Relaxed structures from a DFT study of interstitial Si in ZrO2 (Pca21)

They can include metastable forms and reference structures, such as a clean host or a free molecule. Learned potentials proposed many of the starting structures, and made any amorphous part.

A periodic cell (O64SiZr32), relaxed in DD-RSH-CAM:
97
Lattice="10.5722 0 0 5.2861 -10.1442 0 5.2861 0 -10.1948" pbc="T T T"
Zr 18.7 -6.251 -10.167
Zr 10.724 -3.858 -10.187
Zr 16.034 -3.887 -10.183
Zr 13.348 -1.19 -10.161
Zr 10.72 -9.047 -10.12
Zr 16.125 -8.852 -10.123
Zr 13.476 -6.172 -10.064
Zr 7.99 -1.239 -10.072
O 14.677 -10.058 -8.921
O 19.909 -9.983 -8.888
O 17.316 -5.263 -8.915
O 12.005 -5.206 -8.906
O 9.389 -4.916 -8.906
O 14.668 -4.878 -8.885
O 12.036 -0.123 -8.914
O 6.555 -0.431 -8.757
O 11.267 -7.954 -8.399
O 8.642 -7.282 -8.379
O 11.294 -2.839 -8.415
O 8.633 -2.268 -8.376
O 13.904 -2.226 -8.372
O 16.551 -7.923 -8.326
O 5.965 -2.959 -8.343
O 13.854 -7.065 -8.013
Zr 18.353 -8.96 -7.6
Zr 12.975 -8.949 -7.617
Zr 10.402 -6.259 -7.628
Zr 15.674 -6.247 -7.561
Zr 7.732 -3.911 -7.616
Zr 13.038 -3.903 -7.61
Zr 5.072 -1.25 -7.587
Zr 10.402 -1.216 -7.622
O 14.377 -9.981 -6.373
O 11.745 -5.227 -6.358
O 9.117 -4.923 -6.36
O 11.731 -0.169 -6.405
O 9.086 -10.02 -6.327
O 6.489 -5.251 -6.325
O 14.422 -4.856 -6.303
O 6.442 -0.133 -6.309
O 9.839 -7.312 -5.886
O 12.457 -2.862 -5.857
O 7.21 -7.971 -5.809
O 12.461 -7.935 -5.795
O 15.165 -7.254 -5.752
O 7.181 -2.856 -5.837
O 4.548 -2.241 -5.774
O 9.828 -2.218 -5.84
Zr 15.964 -8.989 -5.137
Zr 8.098 -6.272 -5.093
Zr 13.392 -6.28 -5.082
Zr 5.447 -3.913 -5.055
Zr 10.716 -3.883 -5.07
Zr 8.059 -1.189 -5.083
Zr 13.371 -1.25 -5.083
Zr 10.726 -8.941 -5.043
O 11.963 -0.217 -3.899
O 9.36 -10.011 -3.763
O 14.643 -9.99 -3.813
O 6.757 -5.246 -3.786
O 12.039 -5.229 -3.827
O 9.377 -4.915 -3.813
O 14.687 -4.928 -3.771
O 6.724 -0.179 -3.785
O 5.992 -7.94 -3.381
O 8.711 -7.332 -3.398
O 11.311 -7.928 -3.279
O 13.936 -7.288 -3.263
O 6.006 -2.856 -3.283
O 11.288 -2.869 -3.29
O 3.357 -2.224 -3.284
O 8.633 -2.233 -3.304
Zr 7.691 -8.958 -2.804
Zr 13.051 -8.963 -2.529
Zr 5.141 -6.29 -2.495
Zr 10.446 -6.242 -2.541
Zr 7.773 -3.902 -2.511
Zr 13.056 -3.903 -2.53
Zr 5.146 -1.248 -2.523
Zr 10.367 -1.219 -2.528
O 14.36 -10.02 -1.258
O 11.815 -5.211 -1.289
O 1.152 -0.154 -1.327
O 6.408 -0.126 -1.26
O 8.985 -9.693 -1.163
O 6.475 -5.195 -1.25
O 3.86 -4.898 -1.243
O 9.15 -4.844 -1.249
O 7.221 -7.784 -1.072
O 10.019 -7.098 -0.754
O 7.156 -2.815 -0.77
O 4.506 -2.147 -0.751
O 12.545 -7.925 -0.723
O 4.604 -7.321 -0.727
O 1.884 -2.864 -0.745
O 9.835 -2.21 -0.72
Si 8.158 -8.727 -0.042

A periodic cell (O64SiZr32, charge -1, net moment 1 μB), relaxed in DD-RSH-CAM:
97
Lattice="10.5722 0 0 5.2861 -10.1442 0 5.2861 0 -10.1948" pbc="T T T"
Zr 16.03 -8.965 -10.184
Zr 13.364 -6.298 -10.151
Zr 10.741 -3.911 -10.157
Zr 16.031 -3.901 -10.183
Zr 8.147 -1.225 -10.192
Zr 13.382 -1.227 -10.168
O 17.265 -5.21 -8.954
O 6.798 -0.184 -9.008
O 14.716 -10.022 -8.924
O 20.068 -9.778 -8.901
O 12.043 -5.206 -8.916
O 14.655 -4.911 -8.904
O 9.369 -4.847 -8.912
O 12.073 -0.146 -8.914
O 11.23 -7.85 -8.709
O 16.53 -7.905 -8.413
O 13.874 -7.327 -8.374
O 8.484 -7.069 -8.412
O 6.074 -2.874 -8.421
O 11.347 -2.829 -8.413
O 8.683 -2.217 -8.381
O 14 -2.175 -8.406
Si 10.268 -8.802 -7.664
Zr 7.771 -3.897 -7.659
Zr 13.066 -3.872 -7.655
Zr 13.014 -9.063 -7.581
Zr 18.245 -8.857 -7.574
Zr 15.666 -6.262 -7.636
Zr 10.447 -1.183 -7.635
Zr 10.297 -6.247 -7.489
Zr 5.244 -1.233 -7.543
O 9.151 -10.057 -6.351
O 14.469 -9.98 -6.368
O 6.477 -5.267 -6.387
O 11.786 -5.231 -6.374
O 14.409 -4.916 -6.372
O 11.771 -0.162 -6.356
O 9.127 -4.884 -6.344
O 6.698 -0.431 -6.238
O 12.506 -2.864 -5.866
O 12.548 -7.968 -5.824
O 7.235 -7.93 -5.777
O 15.162 -7.28 -5.839
O 7.256 -2.962 -5.81
O 4.592 -2.271 -5.821
O 9.892 -2.232 -5.836
O 9.931 -7.057 -5.449
Zr 16.018 -8.969 -5.073
Zr 10.811 -8.937 -5.071
Zr 13.394 -6.263 -5.097
Zr 5.491 -3.912 -5.085
Zr 10.759 -3.915 -5.086
Zr 8.162 -1.25 -5.061
Zr 13.396 -1.221 -5.091
Zr 8.109 -6.245 -5.022
O 12.055 -0.174 -3.862
O 9.408 -9.978 -3.817
O 14.708 -10.022 -3.809
O 6.727 -5.249 -3.784
O 12.044 -5.235 -3.824
O 9.367 -4.853 -3.765
O 14.676 -4.924 -3.828
O 6.778 -0.141 -3.774
O 6.005 -7.976 -3.271
O 13.954 -7.307 -3.342
O 6.039 -2.858 -3.297
O 11.333 -2.871 -3.325
O 3.391 -2.221 -3.297
O 11.328 -7.93 -3.234
O 8.618 -7.25 -3.205
O 8.674 -2.242 -3.24
Zr 7.823 -8.995 -2.595
Zr 5.121 -6.274 -2.554
Zr 10.424 -1.252 -2.558
Zr 13.062 -8.942 -2.514
Zr 10.393 -6.276 -2.542
Zr 7.774 -3.906 -2.509
Zr 13.078 -3.89 -2.539
Zr 5.164 -1.191 -2.542
O 1.256 -0.222 -1.37
O 9.151 -9.993 -1.275
O 14.43 -10.019 -1.265
O 6.464 -5.248 -1.252
O 11.752 -5.231 -1.294
O 3.848 -4.918 -1.28
O 6.498 -0.181 -1.251
O 9.106 -4.927 -1.233
O 4.514 -7.337 -0.861
O 7.226 -7.949 -0.831
O 1.943 -2.877 -0.764
O 4.604 -2.237 -0.763
O 12.491 -7.938 -0.74
O 9.856 -7.288 -0.725
O 7.231 -2.853 -0.735
O 9.877 -2.219 -0.748
Zr 5.514 -8.978 -0.259
Zr 13.353 -6.247 0.001

A periodic cell (O64SiZr32, charge -2), relaxed in HSE06:
97
Lattice="10.5722 0 0 5.2861 -10.1442 0 5.2861 0 -10.1948" pbc="T T T"
Zr 16.09 -8.967 -10.19
Zr 18.643 -6.244 -10.175
Zr 10.738 -3.902 -10.18
Zr 13.451 -1.251 -10.175
Zr 8.165 -1.208 -10.187
Zr 13.306 -6.346 -10.148
O 15.259 -0.686 -9.491
O 14.892 -10.086 -8.953
O 7.022 -0.014 -8.987
O 12.01 -5.183 -8.895
O 17.221 -5.223 -8.946
O 14.626 -4.9 -8.902
O 9.343 -4.796 -8.904
O 12.324 -0.023 -8.943
O 11.35 -7.653 -8.705
O 16.533 -7.901 -8.372
O 6.04 -2.887 -8.413
O 11.315 -2.822 -8.418
O 13.927 -7.295 -8.344
O 8.423 -6.931 -8.27
O 8.651 -2.191 -8.332
O 13.909 -2.243 -8.312
Si 10.313 -8.686 -7.735
Zr 7.746 -3.891 -7.664
Zr 15.681 -6.221 -7.643
Zr 13.063 -3.898 -7.637
Zr 5.197 -1.215 -7.623
Zr 10.468 -1.213 -7.601
Zr 13.058 -8.959 -7.533
Zr 18.28 -8.77 -7.549
Zr 10.331 -6.151 -7.52
O 9.114 -10.048 -6.408
O 14.468 -9.945 -6.387
O 6.499 -5.269 -6.355
O 11.779 -0.131 -6.379
O 11.805 -5.238 -6.329
O 14.431 -4.893 -6.344
O 9.146 -4.799 -6.314
O 6.642 -0.385 -6.296
O 12.544 -7.951 -5.752
O 15.159 -7.262 -5.823
O 7.227 -2.941 -5.814
O 12.469 -2.855 -5.849
O 4.566 -2.248 -5.78
O 9.887 -2.187 -5.813
O 7.25 -7.922 -5.711
O 9.921 -7.03 -5.463
Zr 16.009 -8.957 -5.087
Zr 10.767 -8.94 -5.123
Zr 13.408 -6.232 -5.056
Zr 5.484 -3.888 -5.052
Zr 10.752 -3.898 -5.057
Zr 8.116 -1.217 -5.118
Zr 13.384 -1.213 -5.111
Zr 8.105 -6.194 -5.002
O 9.354 -9.959 -3.856
O 14.641 -9.979 -3.857
O 11.996 -0.189 -3.867
O 12.033 -5.234 -3.797
O 14.673 -4.915 -3.787
O 6.716 -0.16 -3.816
O 6.743 -5.224 -3.75
O 9.378 -4.842 -3.73
O 5.969 -7.979 -3.267
O 13.928 -7.282 -3.292
O 6.021 -2.863 -3.253
O 11.337 -2.856 -3.327
O 3.362 -2.201 -3.28
O 8.621 -2.211 -3.349
O 11.282 -7.962 -3.225
O 8.592 -7.251 -3.192
Zr 7.773 -9.003 -2.582
Zr 13.044 -8.964 -2.554
Zr 5.138 -1.166 -2.571
Zr 10.387 -1.216 -2.596
Zr 5.116 -6.302 -2.493
Zr 10.371 -6.306 -2.521
Zr 7.821 -3.859 -2.462
Zr 13.062 -3.874 -2.517
O 9.159 -9.977 -1.292
O 14.409 -9.988 -1.347
O 11.743 -5.241 -1.279
O 3.837 -4.911 -1.253
O 1.247 -0.278 -1.343
O 6.505 -0.205 -1.272
O 6.455 -5.287 -1.225
O 9.067 -5.033 -1.22
O 9.738 -2.472 -1.053
O 7.216 -7.992 -0.832
O 4.51 -7.331 -0.755
O 4.589 -2.23 -0.772
O 12.513 -7.924 -0.739
O 9.857 -7.316 -0.69
O 1.926 -2.889 -0.716
O 7.212 -2.918 -0.702
Zr 5.485 -9.067 -0.093
Zr 10.71 -3.914 -0.009

A periodic cell (O64SiZr32, charge +2), relaxed in HSE06:
97
Lattice="10.5722 0 0 5.2861 -10.1442 0 5.2861 0 -10.1948" pbc="T T T"
Zr 18.704 -6.315 -10.151
Zr 13.36 -6.238 -10.18
Zr 8.095 -1.175 -10.175
Zr 10.742 -8.92 -10.147
Zr 10.644 -3.865 -10.134
O 14.647 -9.974 -8.93
O 19.929 -9.995 -8.949
O 17.32 -5.263 -8.866
O 12.007 -5.229 -8.938
O 9.355 -4.928 -8.869
O 14.669 -4.923 -8.946
O 6.72 -0.159 -8.912
O 12.006 -0.215 -8.948
O 13.962 -2.233 -8.521
O 16.566 -7.964 -8.378
O 11.292 -7.933 -8.38
O 13.927 -7.275 -8.404
O 6.029 -2.849 -8.408
O 8.657 -2.213 -8.403
O 8.667 -7.322 -8.335
O 11.264 -2.892 -8.333
Zr 18.327 -8.999 -7.67
Zr 13.057 -8.946 -7.653
Zr 15.696 -6.262 -7.66
Zr 13.076 -3.878 -7.709
Zr 5.117 -1.2 -7.67
Zr 10.396 -1.178 -7.658
Zr 10.401 -6.279 -7.624
Zr 7.744 -3.866 -7.623
O 9.132 -9.96 -6.381
O 14.407 -9.959 -6.392
O 11.801 -5.262 -6.411
O 6.473 -5.235 -6.368
O 14.4 -4.89 -6.396
O 6.498 -0.191 -6.372
O 11.762 -0.159 -6.377
O 9.137 -4.89 -6.32
O 12.474 -2.84 -5.893
O 4.513 -2.207 -5.892
O 9.783 -2.186 -5.862
O 7.192 -7.915 -5.85
O 12.481 -7.94 -5.839
O 9.844 -7.252 -5.8
O 15.114 -7.251 -5.841
O 7.17 -2.864 -5.809
Zr 10.76 -3.859 -5.278
Zr 5.361 -3.905 -5.152
Zr 8.035 -1.154 -5.164
Zr 10.734 -8.95 -5.105
Zr 16.007 -8.916 -5.143
Zr 8.051 -6.284 -5.12
Zr 13.349 -6.235 -5.097
Zr 13.366 -1.174 -5.096
O 14.575 -9.942 -3.877
O 9.342 -9.926 -3.825
O 6.626 -5.284 -3.848
O 11.964 -5.166 -3.849
O 14.605 -4.896 -3.835
O 6.703 -0.198 -3.822
O 12.021 -0.076 -3.838
O 9.435 -4.628 -3.705
O 11.177 -2.645 -3.421
O 5.96 -7.954 -3.275
O 11.271 -7.919 -3.286
O 13.879 -7.264 -3.283
O 8.637 -7.138 -3.287
O 5.908 -2.828 -3.34
O 3.279 -2.193 -3.291
O 8.742 -2.372 -3.055
Zr 5.031 -6.278 -2.562
Zr 10.469 -0.826 -2.577
Zr 12.979 -8.937 -2.541
Zr 7.793 -8.848 -2.546
Zr 10.468 -6.2 -2.507
Zr 7.388 -3.913 -2.519
Zr 12.989 -3.906 -2.469
Zr 5.04 -1.138 -2.537
Si 10.03 -3.454 -2.445
O 14.427 -9.964 -1.294
O 9.114 -9.931 -1.279
O 6.389 -5.241 -1.261
O 3.84 -4.883 -1.257
O 9.02 -4.782 -1.305
O 6.46 -0.185 -1.294
O 1.23 -0.099 -1.252
O 11.926 -5.52 -1.151
O 9.955 -2.306 -1.012
O 12.523 -8.046 -0.677
O 7.206 -7.893 -0.743
O 4.557 -7.289 -0.74
O 9.847 -7.228 -0.749
O 1.965 -2.903 -0.704
O 7.105 -2.851 -0.719
O 4.536 -2.175 -0.746
Zr 10.724 -8.94 -0.005
Zr 10.857 -4.009 -0.011
Zr 8.056 -1.189 -0.041

A periodic cell (O64SiZr32, charge -2), relaxed in DD-RSH-CAM:
97
Lattice="10.5722 0 0 5.2861 -10.1442 0 5.2861 0 -10.1948" pbc="T T T"
Zr 16.084 -8.965 -10.183
Zr 18.637 -6.246 -10.163
Zr 10.74 -3.89 -10.168
Zr 15.995 -3.908 -10.186
Zr 13.459 -1.255 -10.163
Zr 8.168 -1.214 -10.183
Zr 13.298 -6.349 -10.134
O 15.268 -0.697 -9.496
O 14.915 -10.103 -8.952
O 7.043 -0.005 -8.993
O 12.028 -5.171 -8.888
O 17.241 -5.202 -8.94
O 14.648 -4.921 -8.891
O 9.363 -4.807 -8.892
O 12.342 -0.016 -8.942
O 11.318 -7.652 -8.699
O 16.545 -7.887 -8.393
O 13.928 -7.315 -8.363
O 6.061 -2.872 -8.427
O 11.329 -2.804 -8.434
O 8.663 -2.212 -8.361
O 8.428 -6.939 -8.287
O 13.928 -2.275 -8.342
Si 10.303 -8.692 -7.73
Zr 7.752 -3.888 -7.65
Zr 15.681 -6.23 -7.627
Zr 13.063 -3.897 -7.622
Zr 5.199 -1.225 -7.621
Zr 10.469 -1.222 -7.59
Zr 13.059 -8.96 -7.521
Zr 18.275 -8.765 -7.543
Zr 10.32 -6.155 -7.502
O 9.106 -10.06 -6.411
O 14.448 -9.965 -6.382
O 11.758 -0.11 -6.382
O 6.474 -5.253 -6.347
O 11.774 -5.215 -6.32
O 14.405 -4.915 -6.337
O 9.125 -4.818 -6.304
O 6.63 -0.377 -6.272
O 12.455 -2.829 -5.872
O 12.531 -7.931 -5.769
O 15.144 -7.286 -5.844
O 7.216 -2.923 -5.838
O 4.555 -2.272 -5.807
O 9.865 -2.207 -5.837
O 7.231 -7.9 -5.73
O 9.905 -7.041 -5.474
Zr 16.008 -8.953 -5.072
Zr 10.774 -8.929 -5.109
Zr 8.108 -1.218 -5.106
Zr 13.391 -1.215 -5.1
Zr 8.106 -6.204 -4.986
Zr 13.404 -6.238 -5.039
Zr 5.487 -3.883 -5.038
Zr 10.743 -3.886 -5.043
O 9.385 -9.977 -3.851
O 12.028 -0.167 -3.866
O 14.669 -9.999 -3.85
O 12.06 -5.212 -3.791
O 14.699 -4.934 -3.783
O 6.743 -0.138 -3.803
O 6.773 -5.201 -3.742
O 9.403 -4.862 -3.718
O 8.643 -2.237 -3.37
O 5.985 -7.956 -3.285
O 13.947 -7.302 -3.309
O 6.038 -2.837 -3.278
O 11.352 -2.835 -3.345
O 3.382 -2.221 -3.304
O 11.299 -7.936 -3.246
O 8.607 -7.267 -3.202
Zr 7.777 -8.996 -2.57
Zr 5.147 -1.169 -2.557
Zr 10.391 -1.228 -2.586
Zr 13.048 -8.955 -2.538
Zr 5.121 -6.304 -2.477
Zr 10.371 -6.311 -2.5
Zr 13.067 -3.866 -2.507
Zr 7.831 -3.852 -2.45
O 9.137 -9.997 -1.291
O 14.392 -10.01 -1.342
O 11.72 -5.222 -1.27
O 1.229 -0.26 -1.348
O 6.484 -0.179 -1.268
O 6.43 -5.27 -1.214
O 9.042 -5.049 -1.212
O 3.813 -4.926 -1.247
O 9.732 -2.49 -1.061
O 7.195 -7.973 -0.842
O 12.493 -7.905 -0.754
O 4.495 -7.352 -0.773
O 4.576 -2.248 -0.793
O 9.841 -7.337 -0.705
O 1.914 -2.868 -0.737
O 7.2 -2.893 -0.724
Zr 5.483 -9.069 -0.089

A periodic cell (O64SiZr32, charge +3, atomic moments summing to 0.6 μB), relaxed in r2SCAN:
97
Lattice="10.5722 0 0 5.2861 -10.1442 0 5.2861 0 -10.1948" pbc="T T T"
O 6.638 -0.205 -8.969
O 14.649 -10.035 -8.946
O 19.903 -9.92 -8.923
O 17.243 -5.266 -8.925
O 14.617 -4.971 -8.928
O 9.245 -4.835 -8.95
O 11.968 -0.245 -8.933
O 12.1 -5.52 -8.776
O 16.481 -7.985 -8.382
O 13.808 -7.404 -8.396
O 8.504 -7.308 -8.44
O 11.264 -3.026 -8.357
O 5.936 -2.889 -8.371
O 8.594 -2.157 -8.361
O 13.908 -2.183 -8.393
O 11.329 -7.797 -8.169
Zr 13.128 -9.312 -7.678
Zr 7.677 -3.838 -7.662
Zr 10.436 -1.283 -7.655
Zr 5.075 -1.178 -7.655
Zr 18.259 -9.035 -7.646
Zr 15.719 -6.252 -7.6
Zr 9.957 -6.235 -7.636
Zr 13.122 -3.855 -7.643
Si 12.525 -6.711 -7.513
O 9.119 -9.964 -6.39
O 14.461 -10.039 -6.355
O 11.738 -5.482 -6.446
O 9.055 -4.881 -6.35
O 6.516 -0.192 -6.39
O 11.776 -0.235 -6.376
O 6.494 -5.263 -6.348
O 14.516 -4.736 -6.304
O 12.585 -7.849 -6.113
O 7.188 -7.975 -5.842
O 9.745 -7.282 -5.812
O 15.187 -7.247 -5.805
O 12.497 -2.956 -5.845
O 7.195 -2.871 -5.826
O 9.857 -2.245 -5.829
O 4.573 -2.138 -5.807
Zr 10.694 -8.963 -5.144
Zr 16.024 -8.97 -5.087
Zr 10.714 -3.916 -5.098
Zr 5.457 -3.846 -5.074
Zr 8.097 -1.231 -5.052
Zr 13.359 -1.207 -5.105
Zr 8 -6.282 -5.02
Zr 13.499 -6.181 -5.049
O 9.346 -9.926 -3.86
O 12.011 -5.233 -3.86
O 6.695 -0.164 -3.86
O 14.636 -9.968 -3.822
O 6.695 -5.231 -3.769
O 9.351 -4.899 -3.834
O 14.665 -4.872 -3.781
O 11.994 -0.183 -3.831
O 11.327 -7.91 -3.431
O 6.016 -7.939 -3.288
O 13.966 -7.279 -3.282
O 11.271 -2.878 -3.32
O 3.344 -2.17 -3.278
O 8.637 -2.188 -3.258
O 8.622 -7.241 -3.209
O 6.008 -2.848 -3.248
Zr 7.758 -8.973 -2.559
Zr 13.049 -8.962 -2.586
Zr 10.437 -6.26 -2.609
Zr 13.047 -3.872 -2.57
Zr 5.12 -1.151 -2.591
Zr 10.425 -1.187 -2.567
Zr 5.13 -6.263 -2.518
Zr 7.761 -3.866 -2.532
O 9.149 -9.968 -1.291
O 14.453 -9.927 -1.285
O 11.773 -5.257 -1.302
O 3.845 -4.885 -1.283
O 9.172 -4.866 -1.305
O 1.216 -0.19 -1.291
O 6.519 -0.203 -1.301
O 6.511 -5.263 -1.211
O 12.455 -7.951 -0.796
O 9.852 -7.284 -0.761
O 7.171 -7.968 -0.718
O 4.55 -7.244 -0.679
O 1.907 -2.899 -0.736
O 7.21 -2.906 -0.679
O 4.562 -2.208 -0.746
O 9.851 -2.183 -0.733
Zr 8.132 -6.269 -0.158
Zr 5.402 -8.975 -0.059
Zr 13.293 -6.235 -0.083
Zr 2.79 -1.212 -0.064
Zr 10.728 -8.985 -0.025
Zr 5.403 -3.861 -0.031
Zr 10.701 -3.901 -0.013
Zr 8.095 -1.174 -0.045

A periodic cell (O64SiZr32, charge +2), relaxed in DD-RSH-CAM:
97
Lattice="10.5722 0 0 5.2861 -10.1442 0 5.2861 0 -10.1948" pbc="T T T"
Zr 16.005 -8.93 -10.19
Zr 13.365 -6.239 -10.172
Zr 8.095 -1.181 -10.161
Zr 10.737 -8.909 -10.131
Zr 18.698 -6.321 -10.142
Zr 10.643 -3.859 -10.118
O 14.672 -9.993 -8.923
O 19.953 -10.007 -8.941
O 12.039 -5.203 -8.935
O 17.343 -5.241 -8.855
O 9.379 -4.949 -8.863
O 14.696 -4.938 -8.944
O 12.027 -0.192 -8.936
O 6.746 -0.135 -8.903
O 13.973 -2.248 -8.536
O 11.313 -7.905 -8.405
O 16.585 -7.939 -8.404
O 8.685 -7.341 -8.359
O 13.946 -7.294 -8.431
O 11.28 -2.869 -8.352
O 6.046 -2.826 -8.429
O 8.677 -2.236 -8.424
Zr 18.332 -8.988 -7.655
Zr 15.701 -6.266 -7.652
Zr 13.081 -3.869 -7.695
Zr 5.12 -1.204 -7.658
Zr 13.061 -8.931 -7.641
Zr 10.403 -6.288 -7.61
Zr 7.746 -3.86 -7.609
Zr 10.399 -1.181 -7.643
O 9.108 -9.977 -6.373
O 14.38 -9.977 -6.389
O 6.451 -5.218 -6.363
O 11.78 -5.243 -6.407
O 14.385 -4.902 -6.388
O 6.477 -0.174 -6.361
O 11.738 -0.139 -6.368
O 9.12 -4.902 -6.31
O 7.175 -7.897 -5.871
O 12.462 -7.918 -5.862
O 15.098 -7.276 -5.87
O 12.453 -2.823 -5.903
O 4.495 -2.229 -5.913
O 9.765 -2.204 -5.879
O 9.826 -7.272 -5.823
O 7.153 -2.84 -5.834
Zr 10.752 -3.858 -5.269
Zr 8.025 -1.15 -5.158
Zr 10.729 -8.942 -5.089
Zr 16.002 -8.91 -5.128
Zr 8.044 -6.289 -5.11
Zr 13.349 -6.242 -5.09
Zr 5.359 -3.901 -5.138
Zr 13.362 -1.179 -5.082
O 14.6 -9.966 -3.874
O 9.359 -9.944 -3.818
O 6.648 -5.267 -3.84
O 11.994 -5.159 -3.842
O 14.629 -4.921 -3.832
O 6.724 -0.18 -3.817
O 12.031 -0.071 -3.819
O 9.47 -4.641 -3.698
O 5.917 -2.813 -3.353
O 11.166 -2.651 -3.416
O 5.981 -7.932 -3.303
O 11.292 -7.901 -3.305
O 13.901 -7.286 -3.307
O 8.655 -7.157 -3.312
O 3.281 -2.214 -3.31
O 8.74 -2.409 -3.067
Zr 10.471 -0.84 -2.561
Zr 12.984 -8.933 -2.529
Zr 7.796 -8.84 -2.532
Zr 5.04 -6.285 -2.55
Zr 10.479 -6.196 -2.494
Zr 7.372 -3.903 -2.497
Zr 12.998 -3.906 -2.457
Si 10.025 -3.46 -2.453
Zr 5.04 -1.146 -2.522
O 14.404 -9.995 -1.294
O 9.09 -9.95 -1.273
O 6.362 -5.218 -1.251
O 9.005 -4.795 -1.309
O 6.432 -0.165 -1.287
O 3.82 -4.904 -1.247
O 1.204 -0.076 -1.24
O 11.916 -5.522 -1.122
O 9.951 -2.329 -1.038
O 7.189 -7.866 -0.769
O 4.536 -7.311 -0.763
O 9.834 -7.247 -0.774
O 4.521 -2.194 -0.762
O 12.512 -8.034 -0.697
O 1.956 -2.888 -0.719
O 7.09 -2.824 -0.728
Zr 10.862 -4.002 -0.011
Zr 8.044 -1.18 -0.02

A periodic cell (O64SiZr32, charge +1, atomic moments summing to 0.7 μB), relaxed in r2SCAN:
97
Lattice="10.5722 0 0 5.2861 -10.1442 0 5.2861 0 -10.1948" pbc="T T T"
O 19.923 -10.021 -8.981
O 14.531 -9.91 -8.981
O 14.439 -4.795 -8.968
O 11.952 -0.404 -9.018
O 6.66 -0.209 -8.953
O 11.905 -5.254 -8.945
O 17.42 -5.219 -8.933
O 9.338 -4.928 -8.938
O 16.517 -8.361 -8.365
O 11.183 -7.98 -8.375
O 8.457 -7.345 -8.407
O 5.971 -2.926 -8.387
O 11.14 -2.895 -8.353
O 13.887 -2.152 -8.36
O 8.603 -2.135 -8.418
O 13.717 -7.104 -8.288
Zr 18.381 -9.27 -7.752
Si 14.803 -5.948 -7.764
Zr 12.979 -8.98 -7.683
Zr 12.867 -3.773 -7.694
Zr 5.141 -1.232 -7.667
Zr 10.352 -1.113 -7.694
Zr 10.355 -6.251 -7.633
Zr 7.82 -3.79 -7.623
Zr 17.108 -6.711 -7.411
O 14.25 -4.966 -6.5
O 9.174 -9.996 -6.381
O 14.426 -9.911 -6.417
O 11.722 -5.265 -6.375
O 9.195 -4.772 -6.351
O 6.499 -0.152 -6.417
O 11.813 -0.233 -6.408
O 6.6 -5.082 -6.197
O 7.192 -2.744 -5.869
O 4.55 -2.219 -5.851
O 7.24 -7.964 -5.845
O 12.505 -7.971 -5.829
O 9.867 -7.237 -5.803
O 15.199 -7.227 -5.816
O 12.485 -2.887 -5.818
O 9.855 -2.136 -5.846
Zr 10.718 -8.952 -5.121
Zr 16.003 -8.937 -5.137
Zr 13.322 -6.287 -5.081
Zr 10.719 -3.86 -5.116
Zr 13.369 -1.191 -5.103
Zr 8.101 -1.126 -5.12
Zr 8.173 -6.185 -5.012
Zr 5.467 -3.819 -5.039
O 14.624 -4.873 -3.898
O 6.69 -0.171 -3.859
O 11.983 -0.185 -3.852
O 9.331 -9.944 -3.849
O 14.634 -9.923 -3.847
O 11.985 -5.252 -3.82
O 9.379 -4.863 -3.789
O 6.717 -5.24 -3.747
O 11.28 -7.951 -3.291
O 5.996 -7.95 -3.297
O 13.909 -7.239 -3.258
O 6.013 -2.858 -3.269
O 11.288 -2.861 -3.288
O 3.363 -2.193 -3.303
O 8.63 -2.165 -3.28
O 8.656 -7.257 -3.207
Zr 7.749 -8.963 -2.586
Zr 13.043 -8.963 -2.577
Zr 5.127 -6.243 -2.615
Zr 13.034 -3.872 -2.586
Zr 5.113 -1.156 -2.576
Zr 10.411 -1.17 -2.594
Zr 10.418 -6.275 -2.519
Zr 7.785 -3.866 -2.532
O 9.143 -9.956 -1.324
O 14.443 -9.958 -1.308
O 6.479 -5.27 -1.28
O 11.804 -5.27 -1.266
O 3.873 -4.86 -1.331
O 9.146 -4.894 -1.276
O 1.214 -0.194 -1.306
O 6.521 -0.201 -1.331
O 12.47 -7.953 -0.758
O 4.579 -7.253 -0.752
O 9.867 -2.235 -0.758
O 7.204 -7.984 -0.718
O 9.827 -7.257 -0.672
O 1.917 -2.893 -0.747
O 7.198 -2.931 -0.699
O 4.561 -2.17 -0.748
Zr 10.713 -8.988 -0.061
Zr 13.404 -6.251 -0.102
Zr 7.986 -6.226 -0.092
Zr 2.78 -1.163 -0.062
Zr 8.107 -1.233 -0.09
Zr 5.428 -8.966 -0.04
Zr 5.383 -3.904 -0.027
Zr 10.758 -3.905 0
